Relaxed structures: WReTe4

In WReTe4, every Re atom was replaced by Mo, Hf or Ta. Each began in the structure of WReTe4, and the atoms and the lattice relaxed within its symmetry.

WTaTe4 (P-6m2), relaxed in rev-vdW-DF2 (VASP):
{"group": "P-6m2", "cell": {"a": 3.604, "c": 13.965}, "sites": [["Ta", "1e", "2/3", "1/3", 0], ["Te", "2g", 0, 0, 0.1333], ["Te", "2i", "2/3", "1/3", 0.3714], ["W", "1b", 0, 0, 0.5]]}

WHfTe4 (P-6m2), held on the lattice of WReTe4, relaxed in rev-vdW-DF2 (VASP):
{"group": "P-6m2", "cell": {"a": 3.6, "c": 13.738}, "sites": [["Hf", "1e", "2/3", "1/3", 0], ["Te", "2g", 0, 0, 0.1414], ["Te", "2i", "2/3", "1/3", 0.3698], ["W", "1b", 0, 0, 0.5]]}
